Relaxed structures: AlP

In AlP, a fraction x of the P atoms was replaced by Sb. Every composition used one cell of 8 atoms with 4 of these sites, and the atoms and the lattice relaxed.

AlP (F-43m), relaxed in WC (SIESTA):
{"group": "F-43m", "cell": {"a": 5.492}, "sites": [["Al", "4a", 0, 0, 0], ["P", "4d", 0.25, 0.25, 0.75]]}

Al2SbP (P-4m2), relaxed in WC (SIESTA):
{"group": "P-4m2", "cell": {"a": 4.119, "c": 5.844}, "sites": [["Al", "2g", 0, 0.5, 0.2778], ["P", "1d", 0, 0, 0.5], ["Sb", "1b", 0.5, 0.5, 0]]}

AlSb (F-43m), relaxed in WC (SIESTA):
{"group": "F-43m", "cell": {"a": 6.182}, "sites": [["Al", "4a", 0, 0, 0], ["Sb", "4d", 0.25, 0.25, 0.75]]}
